Relaxed structures: In2Ga5As5Sb2

In In2Ga5As5Sb2, one Ga atom in 15 (site 5 of 5) was replaced by Fe or Sn. All runs used one cell of 42 atoms, in which the atoms and the lattice relaxed.

Fe substituting for Ga (site 5 of 5) in In2Ga5As5Sb2 (Cm), 1 in 15, spin-polarized, relaxed in r2SCAN:
42
Lattice="-6.274 3.6223 -0.0074 -6.2684 -3.6127 -0.0037 -2.0698 1.1951 24.0691" pbc="T T T"
Sb -10.463 1.22 0.685
Sb -6.28 1.219 0.678
Sb -2.102 1.21 0.682
Ga -8.362 -2.399 3.328
Fe -10.44 1.206 3.256
Ga -6.278 1.209 3.328
Sb -6.193 -1.245 4.277
Sb -10.453 -1.136 4.292
Sb -8.418 2.389 4.292
In -6.262 -1.206 7.104
In -8.335 2.415 7.114
In -4.166 2.392 7.118
As -12.517 0.006 8.078
As -8.349 -0.001 8.078
As -4.165 -0.017 8.086
Ga -12.527 0.003 10.527
Ga -8.345 -0.003 10.528
Ga -4.167 -0.007 10.534
As -10.436 1.204 11.284
As -6.257 1.202 11.286
As -2.077 1.198 11.289
Ga -10.438 1.205 13.743
Ga -6.258 1.203 13.746
Ga -2.078 1.199 13.749
As -6.256 -1.209 14.503
As -8.349 2.41 14.502
As -4.169 2.406 14.506
In -6.257 -1.208 17.146
In -8.35 2.411 17.146
In -4.17 2.407 17.15
As -12.528 0.003 18.105
As -8.347 -0.002 18.108
As -4.168 -0.006 18.113
Ga -12.53 0.006 20.554
Ga -8.348 -0.002 20.557
Ga -4.171 -0.006 20.561
As -10.437 1.205 21.314
As -6.26 1.207 21.313
As -2.082 1.198 21.317
Ga -8.343 -2.405 23.764
Ga -10.447 1.21 23.767
Ga -6.264 1.197 23.764

Fe substituting for Ga (site 5 of 5) in In2Ga5As5Sb2 (Cm), 1 in 15, spin-polarized, relaxed in PBEsol:
42
Lattice="-6.237 3.6009 0.0003 -6.2365 -3.6001 0.0001 -2.0798 1.2009 24.0375" pbc="T T T"
Sb -6.237 1.2 0.697
Sb -2.079 1.2 0.697
Sb -10.394 1.2 0.775
Fe -10.395 1.201 3.271
Ga -6.238 1.201 3.345
Ga -2.08 1.202 3.345
Sb -6.117 -1.269 4.283
Sb -10.396 -1.06 4.283
Sb -8.437 2.332 4.283
In -6.248 -1.193 7.098
In -8.305 2.407 7.098
In -4.158 2.388 7.098
As -12.466 0.006 8.072
As -8.324 0.005 8.072
As -4.158 -0.009 8.072
Ga -8.315 0 10.522
Ga -4.158 0.002 10.521
Ga -6.238 3.601 10.522
As -10.395 1.201 11.274
As -6.237 1.201 11.274
As -2.079 1.201 11.274
Ga -10.395 1.201 13.732
Ga -6.237 1.201 13.733
Ga -2.08 1.201 13.733
As -6.237 -1.199 14.486
As -8.317 2.401 14.487
As -4.159 2.401 14.487
In -6.237 -1.2 17.118
In -8.316 2.401 17.119
In -4.158 2.401 17.118
As -8.316 0.001 18.09
As -4.158 0 18.09
As -6.237 3.601 18.09
Ga -12.474 0.003 20.535
Ga -8.314 -0.001 20.535
Ga -4.16 -0.001 20.535
As -10.394 1.2 21.288
As -6.237 1.202 21.288
As -2.08 1.2 21.288
Ga -8.297 -2.388 23.732
Ga -10.414 1.212 23.732
Ga -6.238 1.178 23.732

Sn substituting for Ga (site 5 of 5) in In2Ga5As5Sb2 (Cm), 1 in 15, relaxed in r2SCAN:
42
Lattice="-6.3241 3.6512 -0.0005 -6.3257 -3.654 -0.0003 -2.1066 1.2162 24.1514" pbc="T T T"
Sb -10.547 1.219 0.469
Sb -6.328 1.219 0.628
Sb -2.112 1.219 0.629
Sn -10.532 1.21 3.307
Ga -6.325 1.218 3.275
Ga -2.109 1.217 3.275
Sb -6.446 -1.149 4.375
Sb -4.219 2.284 4.386
Sb -8.305 2.511 4.386
In -6.323 -1.22 7.23
In -8.422 2.434 7.24
In -4.212 2.424 7.24
As -12.64 -0.001 8.164
As -8.431 -0.003 8.161
As -4.213 -0.01 8.165
Ga -12.642 -0.002 10.642
Ga -8.433 -0.002 10.641
Ga -4.214 -0.008 10.643
As -10.536 1.212 11.362
As -6.321 1.215 11.352
As -2.105 1.215 11.352
Ga -10.538 1.214 13.833
Ga -6.324 1.217 13.825
Ga -2.109 1.216 13.825
As -6.326 -1.219 14.551
As -8.43 2.434 14.561
As -4.216 2.431 14.561
In -6.325 -1.219 17.194
In -8.431 2.433 17.207
In -4.216 2.433 17.207
As -12.649 0.002 18.15
As -8.429 -0.004 18.151
As -4.22 -0.004 18.151
Ga -12.653 0.004 20.599
Ga -8.433 -0.002 20.6
Ga -4.224 -0.001 20.6
As -10.537 1.212 21.336
As -6.329 1.228 21.334
As -2.12 1.215 21.335
Ga -10.513 1.199 23.779
Ga -2.143 1.199 23.777
Ga -6.327 1.255 23.776

Sn substituting for Ga (site 5 of 5) in In2Ga5As5Sb2 (Cm), 1 in 15, relaxed in PBEsol:
42
Lattice="-6.3031 3.6391 -0.0021 -6.3065 -3.645 -0.001 -2.0952 1.2096 24.0729" pbc="T T T"
Sb -10.515 1.214 0.477
Sb -6.308 1.214 0.626
Sb -2.106 1.215 0.627
Sn -10.496 1.203 3.302
Ga -6.306 1.212 3.259
Ga -2.103 1.214 3.26
Sb -6.427 -1.146 4.363
Sb -4.207 2.273 4.377
Sb -8.275 2.505 4.376
In -6.299 -1.221 7.202
In -8.393 2.423 7.213
In -4.195 2.416 7.214
As -12.598 -0.006 8.134
As -8.4 -0.008 8.13
As -4.198 -0.012 8.136
Ga -12.599 -0.006 10.607
Ga -8.404 -0.006 10.606
Ga -4.198 -0.011 10.609
As -10.501 1.205 11.322
As -6.299 1.208 11.312
As -2.096 1.21 11.313
Ga -10.502 1.206 13.79
Ga -6.302 1.21 13.782
Ga -2.099 1.211 13.783
As -6.304 -1.218 14.501
As -8.401 2.424 14.51
As -4.2 2.422 14.511
In -6.301 -1.219 17.134
In -8.4 2.422 17.147
In -4.198 2.422 17.148
As -12.605 -0.004 18.087
As -8.399 -0.008 18.088
As -4.203 -0.007 18.089
Ga -12.609 -0.002 20.533
Ga -8.403 -0.006 20.535
Ga -4.206 -0.005 20.536
As -10.501 1.205 21.262
As -6.305 1.219 21.261
As -2.108 1.21 21.262
Ga -10.476 1.191 23.702
Ga -6.302 1.248 23.7
Ga -2.132 1.193 23.701
